Relaxed structures: CuInF4

In CuInF4, one In atom in 5 was replaced by Ti, Ge or Sn. All runs used one cell of 30 atoms, in which the atoms and the lattice relaxed.

Ti substituting for In in CuInF4 (C2/m), 1 in 5, spin-polarized, relaxed in PBEsol (GPAW):
{"group": "C2/m", "cell": {"a": 15.539, "b": 7.268, "c": 7.393, "beta": 94.61}, "sites": [["Cu", "2d", 0, 0.5, 0.5], ["Cu", "4i", 0.1003, 0, 0.096], ["Cu", "4i", 0.2007, 0.5, 0.6942], ["F", "4h", 0, 0.1872, 0.5], ["F", "4i", 0.0431, 0.5, 0.768], ["F", "4i", 0.0485, 0, 0.8475], ["F", "4i", 0.1392, 0.5, 0.4498], ["F", "4i", 0.1515, 0, 0.3449], ["F", "4i", 0.2486, 0.5, 0.9483], ["F", "8j", 0.0902, 0.3253, 0.0885], ["F", "8j", 0.2018, 0.1881, 0.6938], ["In", "4i", 0.1011, 0, 0.598], ["In", "4i", 0.1977, 0.5, 0.201], ["Ti", "2b", 0, 0.5, 0]]}

Ge substituting for In in CuInF4 (C2/m), 1 in 5, spin-polarized, relaxed in PBEsol (GPAW):
{"group": "C2/m", "cell": {"a": 14.912, "b": 7.242, "c": 7.588, "beta": 90.69}, "sites": [["Cu", "2d", 0, 0.5, 0.5], ["Cu", "4i", 0.1011, 0, 0.1018], ["Cu", "4i", 0.1968, 0.5, 0.698], ["F", "4h", 0, 0.1846, 0.5], ["F", "4i", 0.0352, 0, 0.8422], ["F", "4i", 0.0597, 0.5, 0.7404], ["F", "4i", 0.1427, 0.5, 0.4405], ["F", "4i", 0.1662, 0, 0.3635], ["F", "4i", 0.2386, 0, 0.052], ["F", "8j", 0.1058, 0.3054, 0.1007], ["F", "8j", 0.1985, 0.1848, 0.7081], ["Ge", "2b", 0, 0.5, 0], ["In", "4i", 0.1, 0, 0.6022], ["In", "4i", 0.1999, 0.5, 0.1933]]}

Sn substituting for In in CuInF4 (C2/m), 1 in 5, spin-polarized, relaxed in PBEsol (GPAW):
{"group": "C2/m", "cell": {"a": 15.535, "b": 7.191, "c": 7.512, "beta": 92.53}, "sites": [["Cu", "2d", 0, 0.5, 0.5], ["Cu", "4i", 0.1016, 0, 0.1048], ["Cu", "4i", 0.2013, 0.5, 0.6925], ["F", "4h", 0, 0.1846, 0.5], ["F", "4i", 0.0434, 0, 0.8499], ["F", "4i", 0.0624, 0.5, 0.7293], ["F", "4i", 0.1518, 0.5, 0.4418], ["F", "4i", 0.1592, 0, 0.3615], ["F", "4i", 0.246, 0, 0.0571], ["F", "8j", 0.1122, 0.2978, 0.1087], ["F", "8j", 0.1966, 0.1847, 0.7074], ["In", "4i", 0.0987, 0, 0.6031], ["In", "4i", 0.2039, 0.5, 0.1941], ["Sn", "2b", 0, 0.5, 0]]}
